Relaxed structures: AgInGe2O6

In AgInGe2O6, every In atom was replaced by Al, Sc or Tl. Each began in the structure of AgInGe2O6, and the atoms and the lattice relaxed within its symmetry.

AgTlGe2O6 (R-3), held on the lattice of AgInGe2O6, relaxed in PBEsol (GPAW):
{"group": "R-3", "cell": {"a": 5.176, "c": 17.71}, "sites": [["Ag", "3a", 0, 0, 0], ["Ge", "6c", 0, 0, 0.172], ["O", "18f", 0.0082, 0.3829, 0.5601], ["Tl", "3b", 0, 0, 0.5]]}
